Relaxed structures: EuRu2P2

One point defect at a time was put into EuRu2P2: P-on-Ru antisite; Eu vacancy; B interstitial. The perfect cell has 25 atoms. Its lattice was held, and the atoms relaxed.

EuRu2P2 (I4/mmm), spin-polarized, relaxed in PBEsol:
{"group": "I4/mmm", "cell": {"a": 4.024, "c": 9.9}, "sites": [["Eu", "2a", 0, 0, 0], ["P", "4e", 0, 0, 0.3675], ["Ru", "4d", 0, 0.5, 0.25]]}

A neutral P-on-Ru antisite in EuRu2P2 (I4/mmm), 25-atom cell, spin-polarized, relaxed in PBEsol:
25
Lattice="2.012 -6.0359 -4.9501 -2.012 6.0359 -4.9501 6.0359 2.012 -4.9501" pbc="T T T"
Ru 6.044 -0.043 -12.366
Ru 4.079 1.941 -12.413
P 6.043 1.956 -11.15
Eu 3.901 3.959 -9.963
Eu 0.131 0.036 -9.906
Eu 3.966 -0.038 -9.908
P 6.126 -2.093 -8.654
P 6.015 1.949 -8.691
P 1.933 -2.061 -8.642
P 2.031 5.982 -8.598
P 1.99 1.963 -8.521
Ru 5.953 -0.056 -7.456
Ru 4.02 2.007 -7.454
Ru -0.01 1.963 -7.363
Ru 2.001 3.997 -7.401
P 4.013 -1.504 -7.272
Ru 2.076 -0.053 -7.326
P 4.013 -3.993 -6.51
P -0.048 4.011 -6.292
P 4.042 4.004 -6.262
P 4.031 0.314 -5.964
Eu 2.085 -2.116 -4.989
Eu 1.988 2.138 -4.877
Ru 1.992 -0.053 -2.559
Ru -0.049 1.938 -2.582

A neutral Eu vacancy in EuRu2P2 (I4/mmm), 25-atom cell, spin-polarized, relaxed in PBEsol:
{"group": "I4/m", "cell": {"a": 8.998, "c": 9.9}, "sites": [["Eu", "8h", 0.1026, 0.6976, 0.5], ["P", "4e", 0, 0, 0.3667], ["P", "16i", 0.101, 0.7008, 0.1339], ["Ru", "4d", 0, 0.5, 0.25], ["Ru", "16i", 0.0993, 0.1999, 0.2504]]}

A neutral B interstitial in EuRu2P2 (I4/mmm), 25-atom cell, spin-polarized, relaxed in PBEsol:
26
Lattice="2.012 -6.0359 -4.9501 -2.012 6.0359 -4.9501 6.0359 2.012 -4.9501" pbc="T T T"
Ru 3.953 2.045 -12.369
Ru 5.925 0.009 -12.272
P 5.932 2.049 -11.175
Eu 3.796 -0.002 -9.968
Eu 3.889 4.107 -9.92
P 5.881 2.125 -8.791
P 5.941 -2.056 -8.717
P 1.901 2.042 -8.622
P 1.994 6.052 -8.573
P 1.886 -1.981 -8.409
Ru 5.853 0.048 -7.767
Ru -0.124 2.065 -7.478
Ru 3.927 2.057 -7.523
Ru 3.964 -2.002 -7.45
Ru 1.904 0.048 -7.401
Ru 1.868 4.056 -7.4
B -0.321 4.225 -7.078
P 4.003 0.029 -6.381
P 3.946 -4.029 -6.29
P 3.953 3.991 -6.24
P 0.35 3.503 -5.533
Eu 2.008 -2.027 -5.003
Eu 2.229 1.845 -4.978
Eu 6.045 1.886 -5.029
Ru 1.881 0.1 -2.707
Ru -0.093 2.007 -2.458
